Relaxed structures: Cd5S3Te2

One point defect at a time was put into Cd5S3Te2: S vacancy (site 2 of 3); S-on-Cd antisite (site 4 of 5); Cd-on-Te antisite (site 1 of 2). The perfect cell has 30 atoms. Its lattice was held, and the atoms relaxed.

Cd5S3Te2 (Cm), relaxed in HSE06:
{"group": "Cm", "cell": {"a": 14.412, "b": 4.359, "c": 10.669, "beta": 119.88}, "sites": [["Cd", "2a", 0.0088, 0, 0.0029], ["Cd", "2a", 0.0764, 0.5, 0.3708], ["Cd", "2a", 0.2192, 0, 0.8219], ["Cd", "2a", 0.2976, 0.5, 0.1823], ["Cd", "2a", 0.3979, 0, 0.6241], ["S", "2a", 0.2025, 0, 0.0504], ["S", "2a", 0.4125, 0, 0.8715], ["S", "2a", 0.4901, 0.5, 0.231], ["Te", "2a", 0.1026, 0.5, 0.6519], ["Te", "2a", 0.2925, 0.5, 0.4433]]}

Cd5S3Te2 (Cm), relaxed in PBEsol:
{"group": "Cm", "cell": {"a": 14.258, "b": 4.315, "c": 10.549, "beta": 119.95}, "sites": [["Cd", "2a", 0.0093, 0, 0.0028], ["Cd", "2a", 0.0757, 0.5, 0.3699], ["Cd", "2a", 0.2195, 0, 0.822], ["Cd", "2a", 0.2975, 0.5, 0.182], ["Cd", "2a", 0.3978, 0, 0.6248], ["S", "2a", 0.2026, 0, 0.0505], ["S", "2a", 0.413, 0, 0.8727], ["S", "2a", 0.4899, 0.5, 0.2306], ["Te", "2a", 0.1024, 0.5, 0.6515], ["Te", "2a", 0.2923, 0.5, 0.4433]]}

A neutral S vacancy (site 2 of 3) in Cd5S3Te2 (Cm), 30-atom cell, relaxed in HSE06:
29
Lattice="7.2058 -6.5384 -0.0287 7.2058 6.5384 -0.0287 -5.2776 0 9.2722" pbc="T T T"
Cd 0.502 0 0.161
Cd 10.48 0 0.881
S 7.79 0 1.118
S 7.788 -4.307 1.251
S 7.788 4.307 1.251
Cd 3.164 -2.241 1.701
Cd 3.164 2.241 1.701
Te 3.818 -4.557 3.074
Te 3.818 4.557 3.074
Te 3.935 0 3.191
Cd 6.78 0 3.445
Cd 6.577 -4.314 3.543
Cd 6.577 4.314 3.543
Te 0.057 0 5.145
Te 7.171 -2.13 5.261
Te 7.171 2.13 5.261
Cd 2.75 -4.353 5.732
Cd 2.75 4.353 5.732
Cd 2.789 0 5.784
S 3.248 -2.191 7.075
S -3.88 0 7.092
S 3.248 2.191 7.075
Cd -1.349 0 7.576
Cd 5.719 -1.892 7.761
Cd 5.719 1.892 7.761
S -0.779 -2.259 8.776
S -0.779 2.259 8.776
Cd 1.753 -2.159 9.184
Cd 1.753 2.159 9.184

A neutral S vacancy (site 2 of 3) in Cd5S3Te2 (Cm), 30-atom cell, relaxed in PBEsol:
29
Lattice="7.1291 -6.4727 -0.032 7.1291 6.4727 -0.032 -5.2261 0 9.1637" pbc="T T T"
Cd 0.489 0 0.165
Cd 10.385 0 0.843
S 7.729 0 1.09
S 7.695 -4.253 1.232
S 7.695 4.253 1.232
Cd 3.121 -2.211 1.67
Cd 3.121 2.211 1.67
Te 3.759 -4.526 3.02
Te 3.759 4.526 3.02
Te 3.911 0 3.149
Cd 6.734 0 3.398
Cd 6.494 -4.266 3.498
Cd 6.494 4.266 3.498
Te 0.061 0 5.08
Te 7.082 -2.109 5.211
Te 7.082 2.109 5.211
Cd 2.719 -4.307 5.665
Cd 2.772 0 5.717
Cd 2.719 4.307 5.665
S 3.222 -2.17 6.992
S -3.846 0 7.002
S 3.222 2.17 6.992
Cd -1.338 0 7.489
Cd 5.664 -1.82 7.702
Cd 5.664 1.82 7.702
S -0.782 -2.249 8.658
S -0.782 2.249 8.658
Cd 1.72 -2.134 9.066
Cd 1.72 2.134 9.066

A neutral S vacancy (site 2 of 3) in Cd5S3Te2 (Cm), 30-atom cell, relaxed in r2SCAN:
29
Lattice="7.2027 -6.5429 -0.0404 7.2027 6.5429 -0.0404 -5.2905 0 9.2448" pbc="T T T"
Cd 0.484 0 0.161
Cd 10.493 0 0.843
S 7.801 0 1.091
S 7.765 -4.305 1.225
S 7.765 4.305 1.225
Cd 3.144 -2.234 1.678
Cd 3.144 2.234 1.678
Te 3.798 -4.558 3.045
Te 3.798 4.558 3.045
Te 3.941 0 3.164
Cd 6.797 0 3.422
Cd 6.559 -4.309 3.521
Cd 6.559 4.309 3.521
Te 0.054 0 5.121
Te 7.159 -2.132 5.246
Te 7.159 2.132 5.246
Cd 2.748 -4.351 5.711
Cd 2.748 4.351 5.711
Cd 2.792 0 5.757
S 3.249 -2.19 7.048
S 3.249 2.19 7.048
S -3.889 0 7.07
Cd -1.358 0 7.551
Cd 5.716 -1.852 7.757
Cd 5.716 1.852 7.757
S -0.801 -2.267 8.733
S -0.801 2.267 8.733
Cd 1.727 -2.154 9.137
Cd 1.727 2.154 9.137

A neutral S-on-Cd antisite (site 4 of 5) in Cd5S3Te2 (Cm), 30-atom cell, relaxed in HSE06:
30
Lattice="7.2058 -6.5384 -0.0287 7.2058 6.5384 -0.0287 -5.2776 0 9.2722" pbc="T T T"
Cd 14.306 0 -0.057
S 7.787 0 0.956
S 7.75 -4.317 1.12
S 7.75 4.317 1.12
Cd 3.062 -2.068 1.648
Cd 10.175 0 1.647
Cd 3.062 2.068 1.648
Te 4.098 0 3.118
Te 3.832 -4.327 3.174
Te 3.832 4.327 3.174
Cd 6.616 -4.299 3.375
Cd 6.616 4.299 3.375
S 7.501 0 4.004
Te 0 0 5.073
Te 7.28 -2.071 5.271
Te 7.28 2.071 5.271
Cd 2.792 0 5.558
Cd 2.887 -4.362 5.817
Cd 2.887 4.362 5.817
S 3.231 -2.144 7.003
S 3.231 2.144 7.003
S -3.917 0 7.141
Cd -1.393 0 7.55
Cd 5.645 -2.106 7.7
Cd 5.645 2.106 7.7
S -0.782 -2.211 8.733
S -0.782 2.211 8.733
S 6.483 0 8.84
Cd 1.77 -2.127 9.15
Cd 1.77 2.127 9.15

A neutral S-on-Cd antisite (site 4 of 5) in Cd5S3Te2 (Cm), 30-atom cell, relaxed in PBEsol:
30
Lattice="7.1291 -6.4727 -0.032 7.1291 6.4727 -0.032 -5.2261 0 9.1637" pbc="T T T"
Cd 14.149 0 -0.064
S 7.681 0 1.029
S 7.664 -4.274 1.096
S 7.664 4.274 1.096
Cd 3.018 -2.034 1.63
Cd 10.096 0 1.624
Cd 3.018 2.034 1.63
Te 3.784 -4.273 3.14
Te 4.116 0 3.077
Te 3.784 4.273 3.14
Cd 6.548 -4.25 3.339
Cd 6.548 4.25 3.339
S 7.421 0 3.855
Te 0.008 0 5.011
Te 7.194 -2.084 5.181
Te 7.194 2.084 5.181
Cd 2.775 0 5.477
Cd 2.837 -4.307 5.759
Cd 2.837 4.307 5.759
S 3.184 -2.102 6.939
S 3.184 2.102 6.939
S -3.887 0 7.057
Cd -1.385 0 7.453
Cd 5.594 -2.094 7.58
Cd 5.594 2.094 7.58
S -0.78 -2.183 8.635
S -0.78 2.183 8.635
S 6.408 0 8.72
Cd 1.737 -2.106 9.055
Cd 1.737 2.106 9.055

A neutral S-on-Cd antisite (site 4 of 5) in Cd5S3Te2 (Cm), 30-atom cell, relaxed in r2SCAN:
30
Lattice="7.2027 -6.5429 -0.0404 7.2027 6.5429 -0.0404 -5.2905 0 9.2448" pbc="T T T"
Cd 14.298 0 -0.079
S 7.767 0 0.957
S 7.74 -4.316 1.092
S 7.74 4.316 1.092
Cd 3.049 -2.059 1.631
Cd 10.164 0 1.636
Cd 3.049 2.059 1.631
Te 4.127 0 3.086
Te 3.82 -4.321 3.156
Te 3.82 4.321 3.156
Cd 6.608 -4.295 3.35
Cd 6.608 4.295 3.35
S 7.528 0 3.967
Te 0.005 0 5.047
Te 7.264 -2.09 5.241
Te 7.264 2.09 5.241
Cd 2.803 0 5.518
Cd 2.877 -4.36 5.801
Cd 2.877 4.36 5.801
S 3.214 -2.133 6.977
S 3.214 2.133 6.977
S -3.927 0 7.124
Cd -1.4 0 7.515
Cd 5.628 -2.102 7.667
Cd 5.628 2.102 7.667
S -0.802 -2.212 8.694
S -0.802 2.212 8.694
S 6.466 0 8.807
Cd 1.742 -2.128 9.111
Cd 1.742 2.128 9.111

A neutral Cd-on-Te antisite (site 1 of 2) in Cd5S3Te2 (Cm), 30-atom cell, relaxed in HSE06:
30
Lattice="7.2058 -6.5384 -0.0287 7.2058 6.5384 -0.0287 -5.2776 0 9.2722" pbc="T T T"
Cd 14.309 -0.024 -0.02
Cd 7.103 2.204 0.009
S 7.829 -4.315 1.003
S 7.829 -0.044 1.003
S 7.695 4.359 1.273
Cd 3.04 -2.179 1.557
Cd 10.288 -0.034 1.695
Cd 3.082 2.213 1.724
Cd 6.578 -3.715 3.098
Cd 6.578 -0.644 3.098
Te 3.839 -4.327 3.173
Te 3.839 -0.032 3.173
Te 3.714 4.359 3.435
Cd 6.615 4.359 3.652
Te 0 0.31 5.01
Te 7.206 1.87 4.981
Cd 7.386 -2.179 5.319
Cd 2.703 -4.354 5.776
Cd 2.703 -0.005 5.776
Cd 2.881 4.359 6.204
S 3.44 -2.179 6.968
S -3.857 0.083 7.218
S 3.349 2.097 7.19
Cd -1.3 0.056 7.508
Cd 5.906 2.124 7.479
Cd 5.985 -2.179 7.74
S -0.713 -2.179 8.704
S 6.499 0.032 8.887
S -0.707 2.147 8.916
Cd 1.872 -2.179 8.991

A neutral Cd-on-Te antisite (site 1 of 2) in Cd5S3Te2 (Cm), 30-atom cell, relaxed in PBEsol:
30
Lattice="7.1291 -6.4727 -0.032 7.1291 6.4727 -0.032 -5.2261 0 9.1637" pbc="T T T"
Cd 14.153 -0.03 -0.027
Cd 7.024 2.187 0.005
S 7.744 -4.277 0.989
S 7.744 -0.039 0.989
S 7.614 4.315 1.256
Cd 3.014 -2.158 1.534
Cd 10.179 -0.031 1.666
Cd 3.05 2.188 1.698
Te 3.816 -4.282 3.141
Cd 6.535 -3.651 3.085
Cd 6.535 -0.664 3.085
Te 3.816 -0.033 3.141
Te 3.671 4.315 3.394
Cd 6.537 4.315 3.602
Te -0.01 0.328 4.923
Te 7.119 1.829 4.891
Cd 7.324 -2.158 5.29
Cd 2.661 -4.312 5.706
Cd 2.661 -0.004 5.706
Cd 2.842 4.315 6.13
S 3.385 -2.158 6.882
S -3.82 0.09 7.136
S 3.309 2.067 7.104
Cd -1.286 0.054 7.404
Cd 5.843 2.104 7.372
Cd 5.88 -2.158 7.638
S -0.715 -2.158 8.588
S 6.422 0.033 8.765
S -0.707 2.125 8.797
Cd 1.835 -2.158 8.897

A neutral Cd-on-Te antisite (site 1 of 2) in Cd5S3Te2 (Cm), 30-atom cell, relaxed in r2SCAN:
30
Lattice="7.2027 -6.5429 -0.0404 7.2027 6.5429 -0.0404 -5.2905 0 9.2448" pbc="T T T"
Cd 14.299 -0.019 -0.039
Cd 7.096 2.2 0.002
S 7.818 -4.313 0.987
S 7.818 -0.049 0.987
S 7.68 4.362 1.252
Cd 3.029 -2.181 1.532
Cd 10.277 -0.041 1.669
Cd 3.075 2.222 1.709
Te 3.836 -4.33 3.149
Cd 6.574 -3.693 3.09
Cd 6.574 -0.669 3.09
Te 3.836 -0.032 3.149
Te 3.701 4.362 3.43
Cd 6.604 4.362 3.631
Te 7.198 1.86 4.939
Te -0.005 0.321 4.979
Cd 7.388 -2.181 5.298
Cd 2.697 -4.359 5.753
Cd 2.697 -0.003 5.753
Cd 2.839 4.362 6.199
S 3.439 -2.181 6.931
S -3.863 0.087 7.206
S 3.34 2.094 7.166
Cd 5.897 2.126 7.433
Cd -1.306 0.055 7.473
Cd 5.978 -2.181 7.686
S -0.726 -2.181 8.661
S 6.479 0.032 8.837
Cd 1.854 -2.181 8.945
S -0.724 2.149 8.877
